Computed properties of Cd2V2O7 (Fd-3m)

Cd2V2O7 was built from Cd2Ta2O7 (Fd-3m) by replacing Ta by V.

VASP relaxed the cell in PBEsol, with PBE PAW potentials (O, V_sv, Cd), a 520 eV cutoff, Gaussian smearing of 0.02 eV. A copy was also relaxed with the machine-learned potential PET-OMat-S+D3(BJ).

Computing times, on virtual CPUs of a shared server
Method | k-points | One run
PBEsol (VASP) | 3×3×3 | 3.5 min on 1 CPU
TPSS (VASP) | 3×3×3 | 5.3 min on 2 CPUs
PET-OMat-S+D3(BJ) | n/a | under 1 s on 1 CPU
One run is the wall time to compute the 22-atom cell from scratch, at fixed geometry with those k-points, plus any analysis of its bands, orbitals and charges, which differs between methods.

A machine-learned potential finds that this structure, once disturbed, distorts and gains at least 26 meV per atom.

The crystal is cubic (Fd-3m). Its primitive cell in extended XYZ format, in Å:
22
Lattice="3.5087 4.9621 -3.5087 3.5087 4.9621 3.5087 7.0175 0 0" pbc="T T T"
O 10.526 5.586 0
O 7.017 3.105 0
O 11.839 7.443 -1.313
O 9.213 7.443 -1.313
O 11.839 7.443 1.313
O 9.213 7.443 1.313
O 5.704 4.962 1.313
O 8.33 4.962 -1.313
O 3.509 2.481 0
O 0 0 0
O 10.526 9.3 0
O 5.704 4.962 -1.313
O 8.33 4.962 1.313
O 7.017 6.819 0
Cd 1.754 1.241 0
Cd 3.509 3.722 -1.754
Cd 5.263 1.241 0
Cd 3.509 3.722 1.754
V 8.772 6.203 0
V 7.017 3.722 1.754
V 5.263 6.203 0
V 7.017 3.722 -1.754

Band gap (eV): PBEsol gives 1.45
Formation energy (eV/atom): PBEsol gives −1.925
Volume per atom (Å³): PBEsol gives 11.11, PET-OMat-S+D3(BJ) gives 11.46
Bulk modulus (GPa): PBEsol gives 189, PET-OMat-S+D3(BJ) gives 173

In PBEsol the gap is indirect; the valence edge is mainly O p; the conduction edge is mainly V d.

A sample of this composition has been made, with a cell that fits C2/m (quoted by Díaz-Anichtchenko and Errandonea, 2022).

At 0 K, PBEsol finds it unstable, with imaginary vibration at the zone centre (down to 378i cm⁻¹).